Crystal record: NiCo3Ge3Si (R3)

NiCo3Ge3Si was built from RuCo3Ge3Si (R3; itself made from CoGe by substitution) by replacing Ru by Ni.

How was it computed?
Structure relaxed by PBEsol in our DFT code. Also run on that structure: the hybrid HSE06 (our DFT code). Relaxed separately: the machine-learned potential PET-OMat-S.

Computing times, on virtual CPUs of a shared AMD EPYC server
Method | k-points | One run
PBEsol (our DFT code) | 9×9×9 | 87 s on 1 CPU
MGGAC (VASP) | 9×9×9 | not given
r2SCAN (GPAW) | 9×9×9 | not given
HSE06 (our DFT code) | 7×7×7 | 61 s on 6 CPUs
PET-OMat-S | n/a | under 1 s on 1 CPU
One run is the wall time to compute the 8-atom cell from scratch, at fixed geometry with those k-points, plus any analysis of its bands, orbitals and charges, which differs between methods.

The properties listed below are for a state with no moment on Co or Ni. HSE06 tends to make a metal's bands too wide and its moments too large, so a GGA is often nearer to measurement. The density of states is a broadened average over interpolated bands, and can be 20% or more from the value at the Fermi level itself.

Where are the atoms?
The crystal is trigonal, R3 (No. 146, hexagonal axes), with a = 6.427 Å, c = 7.847 Å. Its sites are Si 3a (0, 0, 0.163); Co 9b (0.3090, 0.4024, 0.045); Ge 9b (0.0599, 0.4356, 0.279); Ni 3a (0, 0, 0.864).

What does the calculation predict?
Method | Formation energy (eV/atom) | Volume per atom (Å³) | Bulk modulus (GPa) | Density of states at E_F (states/eV per atom)
PBEsol | −0.371 | 11.70 | n/a | 0.43
HSE06 | n/a | n/a | n/a | 0.29
PET-OMat-S | −0.281 | 12.18 | 163 | n/a

It has no band gap in PBEsol, and the states at the Fermi level are mainly Co d. It has none in HSE06 either.

What is known of its stability?
At 0 K, PET-OMat-S finds no imaginary vibration in a supercell of 64 atoms.